Crystal record: Ag3AuCu2Ga4 (Amm2)

This crystal was modelled from Ag2CuIn2 (Fmm2; itself made from In by substitution) by replacing In by Ga, then replacing 25% of the Ag by Au in an ordered pattern.

How was it computed?
The geometry is from r2SCAN (our DFT code, 500 eV cutoff) under symmetry constraints. Values from PBEsol (our DFT code) and the machine-learned potential PET-OMat-S follow a separate relaxation.

Computing times, on virtual CPUs of a shared AMD EPYC server
Method | k-points | One run
r2SCAN (our DFT code) | 7×7×7 | 2.9 min on 1 CPU
r2SCAN (VASP) | 7×7×7 | not given
PBEsol (our DFT code) | 7×7×7 | 1.8 min on 1 CPU
r2SCAN+SOC (our DFT code) | 7×7×7 | 4.2 min on 2 CPUs
HSE06 (our DFT code) | 7×7×7 | 3.8 min on 12 CPUs
PET-OMat-S | n/a | under 1 s on 1 CPU
One run is the wall time to compute the 10-atom cell from scratch, at fixed geometry with those k-points, plus any analysis of its bands, orbitals and charges, which differs between methods.

The density of states is a broadened average over interpolated bands, and can be 20% or more from the value at the Fermi level itself.

Where are the atoms?
The crystal is orthorhombic, Amm2 (No. 38), with a = 4.887 Å, b = 4.785 Å, c = 13.563 Å. Its sites are Cu 2b (1/2, 0, 0.8927), 2a (0, 0, 0.3911); Au 2a (0, 0, 0.9929); Ag 2b (1/2, 0, 0.4955), 2a (0, 0, 0.6038), 2b (1/2, 0, 0.1039); Ga 2b (1/2, 0, 0.7045), 2a (0, 0, 0.2010), 2a (0, 0, 0.8074), 2b (1/2, 0, 0.3071).

What is known of its stability?
At 0 K, PBEsol finds it unstable, with imaginary vibration at the zone centre (down to 28i cm⁻¹).

What does the calculation predict?
Property | Method and value
Formation energy (eV/atom) | r2SCAN gives 0.010, PBEsol gives −0.044, PET-OMat-S gives −0.038
Volume per atom (Å³) | r2SCAN gives 15.86, PBEsol gives 15.48, PET-OMat-S gives 16.37
Density of states within 0.4 eV of E_F (states/eV per atom) | r2SCAN gives 0.29, PBEsol gives 0.30

It has no band gap in r2SCAN. It has none in HSE06 either.